Relaxed structures: Cu2CdSiTe4

In Cu2CdSiTe4, one Cu atom in 8 was replaced by Ga, Ge or Sb. All runs used one cell of 32 atoms, in which the atoms and the lattice relaxed.

Cu2CdSiTe4 (I-42m), relaxed in PBE0:
{"group": "I-42m", "cell": {"a": 6.158, "c": 11.901}, "sites": [["Cd", "2a", 0, 0, 0], ["Cu", "4d", 0, 0.5, 0.25], ["Si", "2b", 0, 0, 0.5], ["Te", "8i", 0.2281, 0.2281, 0.6324]]}

Ga substituting for Cu in Cu2CdSiTe4 (I-42m), 1 in 8, spin-polarized, relaxed in r2SCAN:
{"group": "I-4", "cell": {"a": 8.758, "c": 24.091}, "sites": [["Cd", "8g", 0.2429, 0.7515, 0.6276], ["Cu", "2b", 0, 0, 0.5], ["Cu", "2c", 0, 0.5, 0.25], ["Cu", "2d", 0, 0.5, 0.75], ["Cu", "4e", 0, 0, 0.2452], ["Cu", "4f", 0, 0.5, 0.5028], ["Ga", "2a", 0, 0, 0], ["Si", "8g", 0.2415, 0.7561, 0.3721], ["Te", "8g", 0.0162, 0.7554, 0.3037], ["Te", "8g", 0.0204, 0.2478, 0.558], ["Te", "8g", 0.0221, 0.2713, 0.0653], ["Te", "8g", 0.0225, 0.7471, 0.8087]]}

Ga substituting for Cu in Cu2CdSiTe4 (I-42m), 1 in 8, spin-polarized, relaxed in PBEsol:
{"group": "I-4", "cell": {"a": 8.678, "c": 23.878}, "sites": [["Cd", "8g", 0.2426, 0.7511, 0.6274], ["Cu", "2b", 0, 0, 0.5], ["Cu", "2c", 0, 0.5, 0.25], ["Cu", "2d", 0, 0.5, 0.75], ["Cu", "4e", 0, 0, 0.2454], ["Cu", "4f", 0, 0.5, 0.503], ["Ga", "2a", 0, 0, 0], ["Si", "8g", 0.2418, 0.7564, 0.3721], ["Te", "8g", 0.0142, 0.7549, 0.3032], ["Te", "8g", 0.0189, 0.2477, 0.5572], ["Te", "8g", 0.0199, 0.2708, 0.0642], ["Te", "8g", 0.0205, 0.7472, 0.808]]}

Ge substituting for Cu in Cu2CdSiTe4 (I-42m), 1 in 8, relaxed in r2SCAN:
{"group": "I-4", "cell": {"a": 8.788, "c": 24.025}, "sites": [["Cd", "8g", 0.2401, 0.7509, 0.6285], ["Cu", "2b", 0, 0, 0.5], ["Cu", "2c", 0, 0.5, 0.25], ["Cu", "2d", 0, 0.5, 0.75], ["Cu", "4e", 0, 0, 0.2467], ["Cu", "4f", 0, 0.5, 0.504], ["Ge", "2a", 0, 0, 0], ["Si", "8g", 0.244, 0.2447, 0.6276], ["Te", "8g", 0.0174, 0.2729, 0.0653], ["Te", "8g", 0.018, 0.7538, 0.3045], ["Te", "8g", 0.0192, 0.2476, 0.558], ["Te", "8g", 0.0213, 0.7479, 0.8078]]}

Ge substituting for Cu in Cu2CdSiTe4 (I-42m), 1 in 8, relaxed in PBEsol:
{"group": "I-4", "cell": {"a": 8.707, "c": 23.813}, "sites": [["Cd", "8g", 0.2404, 0.751, 0.6284], ["Cu", "2b", 0, 0, 0.5], ["Cu", "2c", 0, 0.5, 0.25], ["Cu", "2d", 0, 0.5, 0.75], ["Cu", "4e", 0, 0, 0.2466], ["Cu", "4f", 0, 0.5, 0.5044], ["Ge", "2a", 0, 0, 0], ["Si", "8g", 0.244, 0.2448, 0.6277], ["Te", "8g", 0.0162, 0.2744, 0.0648], ["Te", "8g", 0.0165, 0.7536, 0.3038], ["Te", "8g", 0.0179, 0.2472, 0.5574], ["Te", "8g", 0.0195, 0.7478, 0.8072]]}

Ge substituting for Cu in Cu2CdSiTe4 (I-42m), 1 in 8, relaxed in HSE06:
{"group": "I-4", "cell": {"a": 8.809, "c": 24.121}, "sites": [["Cd", "8g", 0.2403, 0.7509, 0.6285], ["Cu", "2b", 0, 0, 0.5], ["Cu", "2c", 0, 0.5, 0.25], ["Cu", "2d", 0, 0.5, 0.75], ["Cu", "4e", 0, 0, 0.2468], ["Cu", "4f", 0, 0.5, 0.5045], ["Ge", "2a", 0, 0, 0], ["Si", "8g", 0.2444, 0.2448, 0.6277], ["Te", "8g", 0.019, 0.2714, 0.0658], ["Te", "8g", 0.0192, 0.7538, 0.3056], ["Te", "8g", 0.0211, 0.2473, 0.5593], ["Te", "8g", 0.0227, 0.748, 0.8089]]}

Sb substituting for Cu in Cu2CdSiTe4 (I-42m), 1 in 8, relaxed in r2SCAN:
32
Lattice="6.2321 6.2521 0.0069 -6.1209 6.1409 0.1031 -0.0383 6.3039 12.0678" pbc="T T T"
Cd -0.224 6.558 0.342
Te -1.047 3.767 1.017
Te -4.337 7.765 1.683
Te 1.748 7.99 1.73
Te -1.629 10.72 1.737
Sb -2.066 6.182 2.575
Cu 3.058 6.2 3.04
Cu 0.008 2.918 3.213
Cu 0.234 9.569 3.167
Te 1.271 4.875 4.398
Te 4.616 7.672 4.494
Te 1.465 11.324 4.567
Te -1.241 8.087 4.732
Cd 2.96 9.427 6.024
Si -0.044 6.316 6.124
Si -0.117 12.403 6.214
Cd -3.305 9.406 6.273
Te 4.756 11.04 7.596
Te 1.398 7.71 7.724
Te -1.505 11 7.843
Te 1.346 13.84 7.768
Cu 3.043 12.336 8.993
Cu -0.013 9.342 9.17
Cu -3.091 12.451 9.235
Cu 0.071 15.603 9.154
Te -1.745 7.728 10.302
Te 1.539 10.939 10.521
Te -1.711 14.259 10.476
Te -4.482 10.719 10.558
Si 3.031 9.529 12.007
Si 3.144 15.355 11.999
Cd 0.043 18.608 12.166

Sb substituting for Cu in Cu2CdSiTe4 (I-42m), 1 in 8, relaxed in PBEsol:
32
Lattice="6.1535 6.1774 0.0086 -6.0384 6.0622 0.1245 -0.0554 6.2494 11.9723" pbc="T T T"
Cd 0.097 12.172 0.158
Cd -0.177 6.421 0.313
Te -0.944 3.658 0.977
Te 1.695 7.904 1.745
Te -4.258 7.621 1.765
Te -1.6 10.599 1.775
Sb -1.947 6.03 2.607
Cu 2.998 6.128 3.011
Cu 0.012 2.864 3.199
Cu 0.264 9.49 3.18
Te 1.204 4.848 4.327
Te 4.518 7.593 4.443
Te 1.506 11.265 4.495
Te -1.259 8.049 4.675
Cd 2.904 9.336 5.958
Si -0.082 6.277 6.081
Cd -3.313 9.314 6.219
Si -0.128 12.251 6.174
Te 4.669 10.901 7.55
Te 1.366 7.669 7.674
Te 1.315 13.69 7.739
Te -1.529 10.862 7.803
Cu 2.993 12.192 8.924
Cu -0.044 9.245 9.115
Cu 0.065 15.429 9.119
Cu -3.066 12.329 9.177
Te -1.732 7.636 10.217
Te 1.489 10.83 10.436
Te -1.694 14.092 10.411
Te -4.452 10.637 10.488
Si 2.97 9.413 11.947
Si 3.085 15.189 11.919

Sb substituting for Cu in Cu2CdSiTe4 (I-42m), 1 in 8, relaxed in HSE06:
32
Lattice="6.2419 6.2717 0.0071 -6.1258 6.1555 0.1118 -0.0438 6.3296 12.1339" pbc="T T T"
Cd -0.236 6.601 0.365
Te -1.05 3.791 1.021
Te -4.33 7.8 1.674
Te 1.779 8.009 1.709
Te -1.63 10.72 1.717
Sb -2.086 6.226 2.58
Cu 3.074 6.201 3.044
Cu 0.253 9.58 3.179
Cu -0.065 2.985 3.288
Te 1.266 4.911 4.463
Te 4.611 7.679 4.551
Te 1.458 11.363 4.612
Te -1.255 8.08 4.753
Cd 2.964 9.463 6.064
Si -0.05 6.339 6.158
Cd -3.297 9.423 6.313
Si -0.107 12.445 6.254
Te 4.769 11.095 7.62
Te 1.387 7.727 7.739
Te 1.341 13.88 7.796
Te -1.491 11.038 7.859
Cu 3.042 12.372 9.054
Cu -0.014 9.368 9.234
Cu 0.076 15.658 9.212
Cu -3.086 12.485 9.283
Te -1.757 7.756 10.392
Te -4.47 10.743 10.64
Te 1.543 10.966 10.61
Te -1.721 14.315 10.557
Si 3.03 9.554 12.065
Si 3.164 15.415 12.069
Cd 0.05 18.654 12.236

Sb substituting for Cu in Cu2CdSiTe4 (I-42m), 1 in 8, relaxed in PBE0:
32
Lattice="6.2367 6.2622 0.0051 -6.1222 6.1477 0.1187 -0.0533 6.3255 12.1404" pbc="T T T"
Cd -0.233 6.594 0.375
Te -1.037 3.78 1.014
Te -4.317 7.788 1.68
Te 1.781 8.004 1.71
Te -1.628 10.707 1.715
Sb -2.08 6.215 2.584
Cu 3.067 6.186 3.038
Cu 0.246 9.568 3.182
Cu -0.12 3.02 3.315
Te 1.258 4.909 4.469
Te 4.589 7.666 4.559
Te 1.444 11.351 4.62
Te -1.264 8.07 4.757
Cd 2.949 9.453 6.071
Si -0.056 6.334 6.163
Cd -3.3 9.411 6.32
Si -0.115 12.433 6.263
Te 4.76 11.08 7.619
Te 1.378 7.718 7.744
Te 1.334 13.864 7.801
Te -1.496 11.024 7.864
Cu 3.035 12.354 9.056
Cu -0.022 9.355 9.242
Cu 0.071 15.64 9.221
Cu -3.087 12.471 9.292
Te -1.764 7.745 10.401
Te 1.539 10.95 10.615
Te -1.721 14.296 10.568
Te -4.472 10.734 10.652
Si 3.024 9.539 12.066
Si 3.156 15.397 12.074
Cd 0.049 18.635 12.248
